Relaxed structures: Ba2AuCu

In Ba2AuCu, every Au atom was replaced by Li, Zn or Ag. Each began in the structure of Ba2AuCu, and the atoms and the lattice relaxed within its symmetry.

Ba2AuCu (P4/mmm), relaxed in PBEsol (our DFT code):
{"group": "P4/mmm", "cell": {"a": 3.89, "c": 7.72}, "sites": [["Au", "1d", 0.5, 0.5, 0.5], ["Ba", "2g", 0, 0, 0.2486], ["Cu", "1c", 0.5, 0.5, 0]]}

Ba2AuCu (P4/mmm), relaxed in LDA (GPAW):
{"group": "P4/mmm", "cell": {"a": 3.848, "c": 7.655}, "sites": [["Au", "1d", 0.5, 0.5, 0.5], ["Ba", "2g", 0, 0, 0.2479], ["Cu", "1c", 0.5, 0.5, 0]]}

Ba2AuCu (P4/mmm), relaxed in r2SCAN+D3(BJ) (GPAW):
{"group": "P4/mmm", "cell": {"a": 3.947, "c": 7.862}, "sites": [["Au", "1d", 0.5, 0.5, 0.5], ["Ba", "2g", 0, 0, 0.248], ["Cu", "1c", 0.5, 0.5, 0]]}

Ba2AuCu (P4/mmm), relaxed in MS1 (VASP):
{"group": "P4/mmm", "cell": {"a": 3.968, "c": 7.918}, "sites": [["Au", "1d", 0.5, 0.5, 0.5], ["Ba", "2g", 0, 0, 0.2508], ["Cu", "1c", 0.5, 0.5, 0]]}

Ba2LiCu (P4/mmm), relaxed in PBEsol (our DFT code):
{"group": "P4/mmm", "cell": {"a": 3.918, "c": 8.767}, "sites": [["Ba", "2g", 0, 0, 0.207], ["Cu", "1c", 0.5, 0.5, 0], ["Li", "1d", 0.5, 0.5, 0.5]]}

Ba2LiCu (P4/mmm), relaxed in LDA (GPAW):
{"group": "P4/mmm", "cell": {"a": 3.868, "c": 8.601}, "sites": [["Ba", "2g", 0, 0, 0.2085], ["Cu", "1c", 0.5, 0.5, 0], ["Li", "1d", 0.5, 0.5, 0.5]]}

Ba2LiCu (P4/mmm), relaxed in r2SCAN+D3(BJ) (GPAW):
{"group": "P4/mmm", "cell": {"a": 4.011, "c": 8.785}, "sites": [["Ba", "2g", 0, 0, 0.2116], ["Cu", "1c", 0.5, 0.5, 0], ["Li", "1d", 0.5, 0.5, 0.5]]}

Ba2LiCu (P4/mmm), relaxed in MS1 (VASP):
{"group": "P4/mmm", "cell": {"a": 4.027, "c": 8.825}, "sites": [["Ba", "2g", 0, 0, 0.2102], ["Cu", "1c", 0.5, 0.5, 0], ["Li", "1d", 0.5, 0.5, 0.5]]}

Ba2ZnCu (P4/mmm), relaxed in PBEsol (our DFT code):
{"group": "P4/mmm", "cell": {"a": 3.93, "c": 7.796}, "sites": [["Ba", "2g", 0, 0, 0.2417], ["Cu", "1c", 0.5, 0.5, 0], ["Zn", "1d", 0.5, 0.5, 0.5]]}

Ba2ZnCu (P4/mmm), relaxed in LDA (GPAW):
{"group": "P4/mmm", "cell": {"a": 3.875, "c": 7.716}, "sites": [["Ba", "2g", 0, 0, 0.2415], ["Cu", "1c", 0.5, 0.5, 0], ["Zn", "1d", 0.5, 0.5, 0.5]]}

Ba2ZnCu (P4/mmm), relaxed in r2SCAN+D3(BJ) (GPAW):
{"group": "P4/mmm", "cell": {"a": 3.998, "c": 7.916}, "sites": [["Ba", "2g", 0, 0, 0.244], ["Cu", "1c", 0.5, 0.5, 0], ["Zn", "1d", 0.5, 0.5, 0.5]]}

Ba2ZnCu (P4/mmm), relaxed in MS1 (VASP):
{"group": "P4/mmm", "cell": {"a": 4.036, "c": 7.958}, "sites": [["Ba", "2g", 0, 0, 0.2431], ["Cu", "1c", 0.5, 0.5, 0], ["Zn", "1d", 0.5, 0.5, 0.5]]}

Ba2AgCu (P4/mmm), relaxed in PBEsol (our DFT code):
{"group": "P4/mmm", "cell": {"a": 3.901, "c": 7.88}, "sites": [["Ag", "1d", 0.5, 0.5, 0.5], ["Ba", "2g", 0, 0, 0.2385], ["Cu", "1c", 0.5, 0.5, 0]]}

Ba2AgCu (P4/mmm), relaxed in LDA (GPAW):
{"group": "P4/mmm", "cell": {"a": 3.854, "c": 7.775}, "sites": [["Ag", "1d", 0.5, 0.5, 0.5], ["Ba", "2g", 0, 0, 0.2394], ["Cu", "1c", 0.5, 0.5, 0]]}

Ba2AgCu (P4/mmm), relaxed in r2SCAN+D3(BJ) (GPAW):
{"group": "P4/mmm", "cell": {"a": 3.964, "c": 8.004}, "sites": [["Ag", "1d", 0.5, 0.5, 0.5], ["Ba", "2g", 0, 0, 0.2393], ["Cu", "1c", 0.5, 0.5, 0]]}

Ba2AgCu (P4/mmm), relaxed in MS1 (VASP):
{"group": "P4/mmm", "cell": {"a": 4.002, "c": 8.063}, "sites": [["Ag", "1d", 0.5, 0.5, 0.5], ["Ba", "2g", 0, 0, 0.24], ["Cu", "1c", 0.5, 0.5, 0]]}

Ba2ZnCu (P4/mmm), held on the lattice of Ba2AuCu, relaxed in r2SCAN (our DFT code):
{"group": "P4/mmm", "cell": {"a": 3.967, "c": 7.894}, "sites": [["Ba", "2g", 0, 0, 0.2432], ["Cu", "1c", 0.5, 0.5, 0], ["Zn", "1d", 0.5, 0.5, 0.5]]}

Ba2ZnCu (P4/mmm), held on the lattice of Ba2AuCu, relaxed in PBEsol (our DFT code):
{"group": "P4/mmm", "cell": {"a": 3.89, "c": 7.72}, "sites": [["Ba", "2g", 0, 0, 0.2417], ["Cu", "1c", 0.5, 0.5, 0], ["Zn", "1d", 0.5, 0.5, 0.5]]}

Ba2ZnCu (P4/mmm), held on the lattice of Ba2AuCu, relaxed in LDA (GPAW):
{"group": "P4/mmm", "cell": {"a": 3.848, "c": 7.656}, "sites": [["Ba", "2g", 0, 0, 0.2415], ["Cu", "1c", 0.5, 0.5, 0], ["Zn", "1d", 0.5, 0.5, 0.5]]}

Ba2ZnCu (P4/mmm), held on the lattice of Ba2AuCu, relaxed in r2SCAN+D3(BJ) (GPAW):
{"group": "P4/mmm", "cell": {"a": 3.947, "c": 7.862}, "sites": [["Ba", "2g", 0, 0, 0.2437], ["Cu", "1c", 0.5, 0.5, 0], ["Zn", "1d", 0.5, 0.5, 0.5]]}

Ba2ZnCu (P4/mmm), held on the lattice of Ba2AuCu, relaxed in MS1 (VASP):
{"group": "P4/mmm", "cell": {"a": 3.968, "c": 7.916}, "sites": [["Ba", "2g", 0, 0, 0.2425], ["Cu", "1c", 0.5, 0.5, 0], ["Zn", "1d", 0.5, 0.5, 0.5]]}
